Relaxed structures: SbI3Cl8

In SbI3Cl8, a fraction x of the Cl atoms was replaced by F. Every composition used one cell of 12 atoms with 8 of these sites, and the atoms and the lattice relaxed.

SbI3Cl2F6 (P-1), relaxed in LDA (SIESTA):
{"group": "P-1", "cell": {"a": 5.711, "b": 5.854, "c": 7.399, "alpha": 93.03, "beta": 96.0, "gamma": 90.96}, "sites": [["Cl", "2i", 0.302, 0.2643, 0.4142], ["F", "2i", 0.1484, 0.5136, 0.7474], ["F", "2i", 0.1861, 0.7766, 0.4411], ["F", "2i", 0.4786, 0.2695, 0.0581], ["I", "1a", 0, 0, 0], ["I", "2i", 0.3797, 0.7468, 0.1746], ["Sb", "1g", 0, 0.5, 0.5]]}

SbI3F8 (P-1), relaxed in LDA (SIESTA):
{"group": "P-1", "cell": {"a": 5.492, "b": 5.885, "c": 6.579, "alpha": 100.14, "beta": 97.79, "gamma": 90.31}, "sites": [["F", "2i", 0.2027, 0.802, 0.4884], ["F", "2i", 0.254, 0.4797, 0.0432], ["F", "2i", 0.3062, 0.2478, 0.4186], ["F", "2i", 0.465, 0.1283, 0.7817], ["I", "1a", 0, 0, 0], ["I", "2i", 0.2258, 0.6066, 0.783], ["Sb", "1f", 0.5, 0, 0.5]]}
